Crystal record: Ti2Nb4Ni9 (P-1)

This crystal was modelled from Ti2Ni3 (C2/m) by replacing 66.7% of the Ti by Nb in an ordered pattern, then rearranging the Nb and Ti atoms into a pattern of space group P-1.

How was it computed?
r2SCAN: meta-GGA DFT (our DFT code), gave the structure
HSE06: hybrid DFT (our DFT code), at the r2SCAN geometry
PBEsol: plane-wave DFT (our DFT code), relaxed for itself

Computing times, on virtual CPUs of a shared AMD EPYC server
Method | k-points | One run
r2SCAN (our DFT code) | 6×6×6 | 2.5 min on 2 CPUs
r2SCAN (VASP) | 6×6×6 | not given
PBEsol (our DFT code) | 6×6×6 | 91 s on 2 CPUs
r2SCAN+rVV10 (our DFT code) | 6×6×6 | 89 s on 2 CPUs
HSE06 (our DFT code) | 6×6×6 | 3.1 min on 12 CPUs
HSE12s (our DFT code) | 6×6×6 | 3.3 min on 12 CPUs
One run is the wall time to compute the 15-atom cell from scratch, at fixed geometry with those k-points, plus any analysis of its bands, orbitals and charges, which differs between methods.

The properties listed below are for a state with no moment on Ni. HSE06 tends to make a metal's bands too wide and its moments too large, so a GGA is often nearer to measurement. The density of states is a broadened average over interpolated bands, and can be 20% or more from the value at the Fermi level itself.

Where are the atoms?
The crystal is triclinic (P-1). Its primitive cell in extended XYZ format, in Å:
15
Lattice="-4.1517 -0.0003 4.2854 4.2814 0.0044 4.1863 4.2196 5.5132 -0.0469" pbc="T T T"
Nb -1.466 0.015 5.114
Nb 2.681 3.666 0.856
Nb 5.782 5.507 3.309
Nb 1.635 1.855 7.568
Ti 2.803 1.847 5.055
Ti 1.513 3.674 3.369
Ni 4.265 0.006 4.186
Ni 4.229 3.666 4.192
Ni 0.087 1.855 4.231
Ni 3.376 5.51 2.494
Ni 3.48 3.68 6.7
Ni 3.374 1.849 2.516
Ni 0.94 0.011 5.929
Ni 0.942 3.672 5.907
Ni 0.836 1.841 1.724

What does the calculation predict?
Formation energy (eV/atom): r2SCAN gives −0.174, PBEsol gives −0.216
Volume per atom (Å³): r2SCAN gives 13.13, PBEsol gives 12.92
Bulk modulus (GPa): PBEsol gives 200
Density of states within 0.4 eV of E_F (states/eV per atom): r2SCAN gives 0.91, HSE06 gives 0.63, PBEsol gives 0.96

It has no band gap in r2SCAN, and the states at the Fermi level are mainly Ni d and Nb d. It has none in HSE06 or HSE12s either.

What is known of its stability?
At 0 K, PBEsol finds no imaginary vibration at the zone centre.